Relaxed structures: MgRh5

Biaxial strain was applied to MgRh5 in the (0001) plane. Positive strain is tensile. The atoms and the rest of the lattice relaxed, so that the only stress is the imposed one.

MgRh5 (R32), relaxed in PBEsol (our DFT code):
{"group": "R32", "cell": {"a": 4.702, "c": 12.996}, "sites": [["Mg", "3a", 0, 0, 0], ["Rh", "6c", 0, 0, 0.3295], ["Rh", "9e", 0, 0.3303, 0.5]]}

MgRh5 (R32), relaxed in vdW-DF-cx (VASP):
{"group": "R32", "cell": {"a": 4.71, "c": 13.021}, "sites": [["Mg", "3a", 0, 0, 0], ["Rh", "6c", 0, 0, 0.3295], ["Rh", "9e", 0, 0.3306, 0.5]]}

MgRh5 (R32), relaxed in mBEEF (VASP):
{"group": "R32", "cell": {"a": 4.697, "c": 12.981}, "sites": [["Mg", "3a", 0, 0, 0], ["Rh", "6c", 0, 0, 0.3291], ["Rh", "9e", 0, 0.3326, 0.5]]}

MgRh5 (R32), relaxed in r2SCAN+SOC (our DFT code):
{"group": "R32", "cell": {"a": 4.727, "c": 13.048}, "sites": [["Mg", "3a", 0, 0, 0], ["Rh", "6c", 0, 0, 0.3292], ["Rh", "9e", 0, 0.3315, 0.5]]}

MgRh5 (R32), relaxed in HSE12s (our DFT code):
{"group": "R32", "cell": {"a": 4.695, "c": 12.923}, "sites": [["Mg", "3a", 0, 0, 0], ["Rh", "6c", 0, 0, 0.3283], ["Rh", "9e", 0, 0.3352, 0.5]]}

MgRh5 (R32), relaxed in HSE06 (our DFT code):
{"group": "R32", "cell": {"a": 4.706, "c": 12.972}, "sites": [["Mg", "3a", 0, 0, 0], ["Rh", "6c", 0, 0, 0.3285], ["Rh", "9e", 0, 0.3344, 0.5]]}

MgRh5 (R32), -2.4% biaxial strain in the (0001) plane, relaxed in r2SCAN (our DFT code):
{"group": "R32", "cell": {"a": 4.613, "c": 13.296}, "sites": [["Mg", "3a", 0, 0, 0], ["Rh", "6c", 0, 0, 0.3293], ["Rh", "9e", 0, 0.3324, 0.5]]}

MgRh5 (R32), -2.4% biaxial strain in the (0001) plane, relaxed in PBEsol (our DFT code):
{"group": "R32", "cell": {"a": 4.589, "c": 13.238}, "sites": [["Mg", "3a", 0, 0, 0], ["Rh", "6c", 0, 0, 0.3297], ["Rh", "9e", 0, 0.3315, 0.5]]}

MgRh5 (R32), -2.4% biaxial strain in the (0001) plane, relaxed in HSE12s (our DFT code):
{"group": "R32", "cell": {"a": 4.58, "c": 13.182}, "sites": [["Mg", "3a", 0, 0, 0], ["Rh", "6c", 0, 0, 0.3278], ["Rh", "9e", 0, 0.3358, 0.5]]}

MgRh5 (R32), -2.4% biaxial strain in the (0001) plane, relaxed in HSE06 (our DFT code):
{"group": "R32", "cell": {"a": 4.591, "c": 13.226}, "sites": [["Mg", "3a", 0, 0, 0], ["Rh", "6c", 0, 0, 0.3281], ["Rh", "9e", 0, 0.3345, 0.5]]}

MgRh5 (R32), -1.2% biaxial strain in the (0001) plane, relaxed in r2SCAN (our DFT code):
{"group": "R32", "cell": {"a": 4.67, "c": 13.169}, "sites": [["Mg", "3a", 0, 0, 0], ["Rh", "6c", 0, 0, 0.3293], ["Rh", "9e", 0, 0.332, 0.5]]}

MgRh5 (R32), -1.2% biaxial strain in the (0001) plane, relaxed in PBEsol (our DFT code):
{"group": "R32", "cell": {"a": 4.645, "c": 13.117}, "sites": [["Mg", "3a", 0, 0, 0], ["Rh", "6c", 0, 0, 0.3296], ["Rh", "9e", 0, 0.331, 0.5]]}

MgRh5 (R32), -1.2% biaxial strain in the (0001) plane, relaxed in HSE12s (our DFT code):
{"group": "R32", "cell": {"a": 4.636, "c": 13.049}, "sites": [["Mg", "3a", 0, 0, 0], ["Rh", "6c", 0, 0, 0.328], ["Rh", "9e", 0, 0.3353, 0.5]]}

MgRh5 (R32), -1.2% biaxial strain in the (0001) plane, relaxed in HSE06 (our DFT code):
{"group": "R32", "cell": {"a": 4.648, "c": 13.099}, "sites": [["Mg", "3a", 0, 0, 0], ["Rh", "6c", 0, 0, 0.3282], ["Rh", "9e", 0, 0.3343, 0.5]]}

MgRh5 (R32), +1.2% biaxial strain in the (0001) plane, relaxed in r2SCAN (our DFT code):
{"group": "R32", "cell": {"a": 4.783, "c": 12.928}, "sites": [["Mg", "3a", 0, 0, 0], ["Rh", "6c", 0, 0, 0.3291], ["Rh", "9e", 0, 0.3307, 0.5]]}

MgRh5 (R32), +1.2% biaxial strain in the (0001) plane, relaxed in PBEsol (our DFT code):
{"group": "R32", "cell": {"a": 4.758, "c": 12.881}, "sites": [["Mg", "3a", 0, 0, 0], ["Rh", "6c", 0, 0, 0.3293], ["Rh", "9e", 0, 0.3294, 0.5]]}

MgRh5 (R32), +1.2% biaxial strain in the (0001) plane, relaxed in HSE12s (our DFT code):
{"group": "R32", "cell": {"a": 4.749, "c": 12.82}, "sites": [["Mg", "3a", 0, 0, 0], ["Rh", "6c", 0, 0, 0.3283], ["Rh", "9e", 0, 0.3346, 0.5]]}

MgRh5 (R32), +1.2% biaxial strain in the (0001) plane, relaxed in HSE06 (our DFT code):
{"group": "R32", "cell": {"a": 4.761, "c": 12.864}, "sites": [["Mg", "3a", 0, 0, 0], ["Rh", "6c", 0, 0, 0.3286], ["Rh", "9e", 0, 0.335, 0.5]]}

MgRh5 (R32), +2.4% biaxial strain in the (0001) plane, relaxed in r2SCAN (our DFT code):
{"group": "R32", "cell": {"a": 4.84, "c": 12.813}, "sites": [["Mg", "3a", 0, 0, 0], ["Rh", "6c", 0, 0, 0.3289], ["Rh", "9e", 0, 0.3298, 0.5]]}

MgRh5 (R32), +2.4% biaxial strain in the (0001) plane, relaxed in PBEsol (our DFT code):
{"group": "R32", "cell": {"a": 4.815, "c": 12.769}, "sites": [["Mg", "3a", 0, 0, 0], ["Rh", "6c", 0, 0, 0.3291], ["Rh", "9e", 0, 0.3283, 0.5]]}

MgRh5 (R32), +2.4% biaxial strain in the (0001) plane, relaxed in vdW-DF-cx (VASP):
{"group": "R32", "cell": {"a": 4.823, "c": 12.791}, "sites": [["Mg", "3a", 0, 0, 0], ["Rh", "6c", 0, 0, 0.3291], ["Rh", "9e", 0, 0.3286, 0.5]]}

MgRh5 (R32), +2.4% biaxial strain in the (0001) plane, relaxed in mBEEF (VASP):
{"group": "R32", "cell": {"a": 4.81, "c": 12.754}, "sites": [["Mg", "3a", 0, 0, 0], ["Rh", "6c", 0, 0, 0.3284], ["Rh", "9e", 0, 0.3296, 0.5]]}

MgRh5 (R32), +2.4% biaxial strain in the (0001) plane, relaxed in r2SCAN+SOC (our DFT code):
{"group": "R32", "cell": {"a": 4.841, "c": 12.813}, "sites": [["Mg", "3a", 0, 0, 0], ["Rh", "6c", 0, 0, 0.3289], ["Rh", "9e", 0, 0.3299, 0.5]]}

MgRh5 (R32), +2.4% biaxial strain in the (0001) plane, relaxed in HSE12s (our DFT code):
{"group": "R32", "cell": {"a": 4.805, "c": 12.715}, "sites": [["Mg", "3a", 0, 0, 0], ["Rh", "6c", 0, 0, 0.328], ["Rh", "9e", 0, 0.3324, 0.5]]}

MgRh5 (R32), +2.4% biaxial strain in the (0001) plane, relaxed in HSE06 (our DFT code):
{"group": "R32", "cell": {"a": 4.817, "c": 12.751}, "sites": [["Mg", "3a", 0, 0, 0], ["Rh", "6c", 0, 0, 0.3297], ["Rh", "9e", 0, 0.3395, 0.5]]}

MgRh5 (R32), +2.4% biaxial strain in the (0001) plane, other dimensions held, relaxed in r2SCAN (our DFT code):
{"group": "R32", "cell": {"a": 4.84, "c": 13.049}, "sites": [["Mg", "3a", 0, 0, 0], ["Rh", "6c", 0, 0, 0.3285], ["Rh", "9e", 0, 0.3291, 0.5]]}

MgRh5 (R32), +2.4% biaxial strain in the (0001) plane, other dimensions held, relaxed in PBEsol (our DFT code):
{"group": "R32", "cell": {"a": 4.815, "c": 12.996}, "sites": [["Mg", "3a", 0, 0, 0], ["Rh", "6c", 0, 0, 0.3288], ["Rh", "9e", 0, 0.3278, 0.5]]}

MgRh5 (R32), +2.4% biaxial strain in the (0001) plane, other dimensions held, relaxed in HSE12s (our DFT code):
{"group": "R32", "cell": {"a": 4.805, "c": 12.919}, "sites": [["Mg", "3a", 0, 0, 0], ["Rh", "6c", 0, 0, 0.3267], ["Rh", "9e", 0, 0.3291, 0.5]]}

MgRh5 (R32), +2.4% biaxial strain in the (0001) plane, other dimensions held, relaxed in HSE06 (our DFT code):
{"group": "R32", "cell": {"a": 4.817, "c": 12.976}, "sites": [["Mg", "3a", 0, 0, 0], ["Rh", "6c", 0, 0, 0.3274], ["Rh", "9e", 0, 0.3306, 0.5]]}
